Relaxed structures: La2ScAlO6

In La2ScAlO6, every Al atom was replaced by Fe or Ga. Each began in the structure of La2ScAlO6, and the atoms and the lattice relaxed within its symmetry.

La2ScAlO6 (P-6m2), unstable to distortion according to a learned potential, relaxed in PBE:
{"group": "P-6m2", "cell": {"a": 3.763, "c": 11.858}, "sites": [["Al", "1b", 0, 0, 0.5], ["La", "2h", "1/3", "2/3", 0.262], ["O", "1c", "1/3", "2/3", 0], ["O", "1d", "1/3", "2/3", 0.5], ["O", "2g", 0, 0, 0.3507], ["O", "2i", "2/3", "1/3", 0.172], ["Sc", "1e", "2/3", "1/3", 0]]}

La2ScFeO6 (P-6m2), held on the lattice of La2ScAlO6, spin-polarized, relaxed in PBE:
{"group": "P-6m2", "cell": {"a": 3.763, "c": 11.858}, "sites": [["Fe", "1b", 0, 0, 0.5], ["La", "2h", "1/3", "2/3", 0.2603], ["O", "1c", "1/3", "2/3", 0], ["O", "1d", "1/3", "2/3", 0.5], ["O", "2g", 0, 0, 0.3447], ["O", "2i", "2/3", "1/3", 0.1712], ["Sc", "1e", "2/3", "1/3", 0]]}
